Relaxed structures: Sc2PdSi2

The outermost plane of Sc on both faces of a (100) film of Sc2PdSi2 was replaced by Mg, Zr or Lu. The film has 20 atoms in its cell. They relaxed, at the in-plane lattice that an earlier step gave it.

A (100) film of Sc2PdSi2, about 13 Å thick (on the ordered crystal's own axes), relaxed in PBEsol:
20
Lattice="6.3148 0 0 0 4.1462 0 0 0 24.6163" pbc="T T F"
Sc 5.113 0 6.557
Si 0.888 2.073 6.554
Pd 3.185 2.073 7.658
Si 5.561 2.073 8.329
Sc 1.191 0 8.44
Sc 4.302 0 9.671
Si 2.248 2.073 9.892
Pd 6.267 2.073 10.718
Si 3.951 2.073 11.591
Sc 2.026 0 11.76
Sc 5.183 0 12.856
Si 0.794 2.073 13.025
Pd 3.109 2.073 13.898
Si 5.405 2.073 14.724
Sc 1.145 0 14.945
Sc 4.349 0 16.176
Si 2.403 2.073 16.287
Pd 0.028 2.073 16.959
Sc 1.955 0 18.059
Si 4.045 2.073 18.062

A (100) film of Sc2PdSi2, about 13 Å thick (on the ordered crystal's own axes), with Mg for the outermost Sc, relaxed in PBEsol:
20
Lattice="6.3148 0 0 0 4.1462 0 0 0 24.5084" pbc="T T F"
Si 0.992 2.073 6.526
Mg 4.881 0 6.566
Pd 3.21 2.073 7.627
Si 5.621 2.073 8.286
Sc 1.201 0 8.351
Sc 4.287 0 9.603
Si 2.258 2.073 9.834
Pd 6.285 2.073 10.679
Si 3.964 2.073 11.522
Sc 2.033 0 11.714
Sc 5.19 0 12.795
Si 0.807 2.073 12.986
Pd 3.127 2.073 13.829
Si 5.415 2.073 14.674
Sc 1.13 0 14.906
Sc 4.358 0 16.158
Si 2.464 2.073 16.223
Pd 0.052 2.073 16.881
Mg 1.723 0 17.942
Si 4.15 2.073 17.983

A (100) film of Sc2PdSi2, about 13 Å thick (on the ordered crystal's own axes), with Zr for the outermost Sc, relaxed in PBEsol:
20
Lattice="6.3148 0 0 0 4.1462 0 0 0 24.5084" pbc="T T F"
Si 0.822 2.073 6.491
Zr 5.136 0 6.559
Pd 3.181 2.073 7.601
Si 5.545 2.073 8.298
Sc 1.204 0 8.4
Sc 4.304 0 9.621
Si 2.256 2.073 9.842
Pd 6.275 2.073 10.657
Si 3.964 2.073 11.543
Sc 2.044 0 11.711
Sc 5.202 0 12.797
Si 0.807 2.073 12.966
Pd 3.118 2.073 13.852
Si 5.413 2.073 14.667
Sc 1.146 0 14.887
Sc 4.361 0 16.108
Si 2.387 2.073 16.21
Pd 0.024 2.073 16.908
Zr 1.979 0 17.95
Si 3.98 2.073 18.018

A (100) film of Sc2PdSi2, about 13 Å thick (on the ordered crystal's own axes), with Lu for the outermost Sc, relaxed in PBEsol:
20
Lattice="6.3148 0 0 0 4.1462 0 0 0 24.5084" pbc="T T F"
Lu 4.989 0 6.411
Si 0.906 2.073 6.482
Pd 3.193 2.073 7.581
Si 5.586 2.073 8.29
Sc 1.203 0 8.374
Sc 4.309 0 9.622
Si 2.262 2.073 9.835
Pd 6.282 2.073 10.667
Si 3.963 2.073 11.536
Sc 2.038 0 11.709
Sc 5.196 0 12.799
Si 0.806 2.073 12.973
Pd 3.125 2.073 13.841
Si 5.42 2.073 14.673
Sc 1.151 0 14.886
Sc 4.361 0 16.134
Si 2.429 2.073 16.218
Pd 0.036 2.073 16.927
Si 4.063 2.073 18.026
Lu 1.831 0 18.097
